Relaxed structures: NiAuAgIn2

One point defect at a time was put into NiAuAgIn2: Ag-on-Au antisite; B interstitial. The perfect cell has 30 atoms. Its lattice was held, and the atoms relaxed.

NiAuAgIn2 (P3m1), relaxed in PBEsol:
{"group": "P3m1", "cell": {"a": 4.419, "c": 5.492}, "sites": [["Ag", "1c", "2/3", "1/3", 0.1654], ["Au", "1b", "1/3", "2/3", 0.9438], ["In", "1a", 0, 0, 0.3626], ["In", "1c", "2/3", "1/3", 0.671], ["Ni", "1a", 0, 0, 0.8572]]}

A neutral Ag-on-Au antisite in NiAuAgIn2 (P3m1), 30-atom cell, relaxed in PBEsol:
{"group": "P31m", "cell": {"a": 7.654, "c": 10.984}, "sites": [["Ag", "1a", 0, 0, 0.0118], ["Ag", "3c", 0, 0.3263, 0.4175], ["Ag", "3c", 0, 0.3417, 0.918], ["Au", "1a", 0, 0, 0.5368], ["Au", "2b", "1/3", "2/3", 0.0337], ["Au", "2b", "1/3", "2/3", 0.5238], ["In", "3c", 0, 0.3249, 0.1645], ["In", "3c", 0, 0.3388, 0.6649], ["In", "3c", 0, 0.6592, 0.3184], ["In", "3c", 0, 0.675, 0.8189], ["Ni", "3c", 0, 0.6655, 0.0716], ["Ni", "3c", 0, 0.6665, 0.5716]]}

A neutral Ag-on-Au antisite in NiAuAgIn2 (P3m1), 30-atom cell, relaxed in r2SCAN:
{"group": "P31m", "cell": {"a": 7.712, "c": 11.063}, "sites": [["Ag", "1a", 0, 0, 0.0131], ["Ag", "3c", 0, 0.3292, 0.417], ["Ag", "3c", 0, 0.3409, 0.9175], ["Au", "1a", 0, 0, 0.5351], ["Au", "2b", "1/3", "2/3", 0.0348], ["Au", "2b", "1/3", "2/3", 0.5274], ["In", "3c", 0, 0.3263, 0.1641], ["In", "3c", 0, 0.3376, 0.6645], ["In", "3c", 0, 0.6619, 0.3176], ["In", "3c", 0, 0.674, 0.8181], ["Ni", "3c", 0, 0.6652, 0.0719], ["Ni", "3c", 0, 0.667, 0.5718]]}
